Relaxed structures: Mn2Au3

Biaxial strain was applied to Mn2Au3 in the (001) plane. Positive strain is tensile. The atoms and the rest of the lattice relaxed, so that the only stress is the imposed one.

Mn2Au3 (I4/mmm), spin-polarized, relaxed in LDA (GPAW):
{"group": "I4/mmm", "cell": {"a": 3.282, "c": 14.427}, "sites": [["Au", "2a", 0, 0, 0], ["Au", "4e", 0, 0, 0.1947], ["Mn", "4e", 0, 0, 0.3978]]}

Mn2Au3 (I4/mmm), spin-polarized, relaxed in rSCAN (VASP):
{"group": "I4/mmm", "cell": {"a": 3.344, "c": 14.9}, "sites": [["Au", "2a", 0, 0, 0], ["Au", "4e", 0, 0, 0.1951], ["Mn", "4e", 0, 0, 0.3967]]}

Mn2Au3 (I4/mmm), +1% biaxial strain in the (001) plane, spin-polarized, relaxed in PBEsol (VASP) (doubtful):
{"group": "I4/mmm", "cell": {"a": 3.346, "c": 14.324}, "sites": [["Au", "2a", 0, 0, 0], ["Au", "4e", 0, 0, 0.1957], ["Mn", "4e", 0, 0, 0.3969]]}

Mn2Au3 (I4/mmm), +1% biaxial strain in the (001) plane, spin-polarized, relaxed in LDA (GPAW):
{"group": "I4/mmm", "cell": {"a": 3.315, "c": 14.256}, "sites": [["Au", "2a", 0, 0, 0], ["Au", "4e", 0, 0, 0.1952], ["Mn", "4e", 0, 0, 0.3975]]}

Mn2Au3 (I4/mmm), +1% biaxial strain in the (001) plane, spin-polarized, relaxed in rSCAN (VASP):
{"group": "I4/mmm", "cell": {"a": 3.381, "c": 14.672}, "sites": [["Au", "2a", 0, 0, 0], ["Au", "4e", 0, 0, 0.1955], ["Mn", "4e", 0, 0, 0.396]]}

Mn2Au3 (I4/mmm), +2% biaxial strain in the (001) plane, spin-polarized, relaxed in PBEsol (VASP) (doubtful):
{"group": "I4/mmm", "cell": {"a": 3.379, "c": 14.185}, "sites": [["Au", "2a", 0, 0, 0], ["Au", "4e", 0, 0, 0.1961], ["Mn", "4e", 0, 0, 0.3966]]}

Mn2Au3 (I4/mmm), +2% biaxial strain in the (001) plane, spin-polarized, relaxed in LDA (GPAW):
{"group": "I4/mmm", "cell": {"a": 3.347, "c": 14.107}, "sites": [["Au", "2a", 0, 0, 0], ["Au", "4e", 0, 0, 0.1957], ["Mn", "4e", 0, 0, 0.3972]]}

Mn2Au3 (I4/mmm), +2% biaxial strain in the (001) plane, spin-polarized, relaxed in rSCAN (VASP):
{"group": "I4/mmm", "cell": {"a": 3.415, "c": 14.519}, "sites": [["Au", "2a", 0, 0, 0], ["Au", "4e", 0, 0, 0.1958], ["Mn", "4e", 0, 0, 0.396]]}

Mn2Au3 (I4/mmm), +3% biaxial strain in the (001) plane, spin-polarized, relaxed in PBEsol (VASP) (doubtful):
{"group": "I4/mmm", "cell": {"a": 3.412, "c": 14.069}, "sites": [["Au", "2a", 0, 0, 0], ["Au", "4e", 0, 0, 0.1965], ["Mn", "4e", 0, 0, 0.3963]]}

Mn2Au3 (I4/mmm), +3% biaxial strain in the (001) plane, spin-polarized, relaxed in LDA (GPAW):
{"group": "I4/mmm", "cell": {"a": 3.38, "c": 13.977}, "sites": [["Au", "2a", 0, 0, 0], ["Au", "4e", 0, 0, 0.1963], ["Mn", "4e", 0, 0, 0.397]]}

Mn2Au3 (I4/mmm), +3% biaxial strain in the (001) plane, spin-polarized, relaxed in rSCAN (VASP):
{"group": "I4/mmm", "cell": {"a": 3.448, "c": 14.401}, "sites": [["Au", "2a", 0, 0, 0], ["Au", "4e", 0, 0, 0.1961], ["Mn", "4e", 0, 0, 0.3955]]}

Mn2Au3 (I4/mmm), +3% biaxial strain in the (001) plane, other dimensions held, spin-polarized, relaxed in PBEsol (VASP) (doubtful):
{"group": "I4/mmm", "cell": {"a": 3.412, "c": 14.477}, "sites": [["Au", "2a", 0, 0, 0], ["Au", "4e", 0, 0, 0.1958], ["Mn", "4e", 0, 0, 0.3958]]}

Mn2Au3 (I4/mmm), +3% biaxial strain in the (001) plane, other dimensions held, spin-polarized, relaxed in LDA (GPAW):
{"group": "I4/mmm", "cell": {"a": 3.38, "c": 14.43}, "sites": [["Au", "2a", 0, 0, 0], ["Au", "4e", 0, 0, 0.1953], ["Mn", "4e", 0, 0, 0.3965]]}

Mn2Au3 (I4/mmm), +3% biaxial strain in the (001) plane, other dimensions held, spin-polarized, relaxed in rSCAN (VASP):
{"group": "I4/mmm", "cell": {"a": 3.448, "c": 14.876}, "sites": [["Au", "2a", 0, 0, 0], ["Au", "4e", 0, 0, 0.1953], ["Mn", "4e", 0, 0, 0.3956]]}
